Computed properties of Co2BC (P-6m2)

Co2BC was derived from RuB (P-6m2) by making a 4 + 4 superlattice of B and C (0001) planes, then replacing Ru by Co.

VASP relaxed the cell in PBEsol, with PBE PAW potentials (B, C, Co), a 520 eV cutoff, Gaussian smearing of 0.1 eV. A copy was also relaxed with the machine-learned potential SevenNet-l3i5.

Computing times, on virtual CPUs of a shared Intel Xeon server
Method | k-points | One run
PBEsol (VASP) | 13×13×2 | not given
r2SCAN (Quantum ESPRESSO) | 13×13×2 | 42 min on 8 CPUs
SevenNet-l3i5 | n/a | 1.5 s on 1 CPU
PBEsol+DMFT (w2dynamics) | 14×14×2 | not given
One run is the wall time to compute the 16-atom cell from scratch, at fixed geometry with those k-points, plus any analysis of its bands, orbitals and charges, which differs between methods. DMFT's k-points and times are for primitive cells, which can have fewer atoms, and one run covers its bands and all the iterations of its loop.

The properties listed below are for a state with no moment on Co. The formation energy's elemental references include diamond-cubic C. The density of states is a broadened average over interpolated bands, and can be 20% or more from the value at the Fermi level itself.

The crystal is hexagonal, P-6m2 (No. 187), with a = 2.760 Å, c = 19.344 Å. Its sites are C 2h (1/3, 2/3, 0.1866), 2h (1/3, 2/3, 0.0618); B 2h (1/3, 2/3, 0.3100), 2h (1/3, 2/3, 0.4360); Co 2g (0, 0, 0.2419), 2g (0, 0, 0.1213), 1a (0, 0, 0), 2g (0, 0, 0.3714), 1b (0, 0, 1/2).

Property | PBEsol | SevenNet-l3i5
Formation energy (eV/atom) | 0.173 | 0.102
Volume per atom (Å³) | 7.98 | 8.05
Bulk modulus (GPa) | n/a | 438
Density of states within 0.4 eV of E_F (states/eV per atom) | 0.53 | n/a

It has no band gap in PBEsol, and the states at the Fermi level are mainly Co d. Dynamical mean-field theory (PBEsol+DMFT in w2dynamics; U = 7.3 eV and J = 0.88 eV on Co d) describes the paramagnet at 600 K. Such results depend on U and J. The paramagnet is a Fermi liquid. It has a mass enhancement of 1.3 and no large unscreened d moment.

At 0 K, SevenNet-l3i5 finds no imaginary vibration at the zone centre. In PBEsol it is unstable against its elements.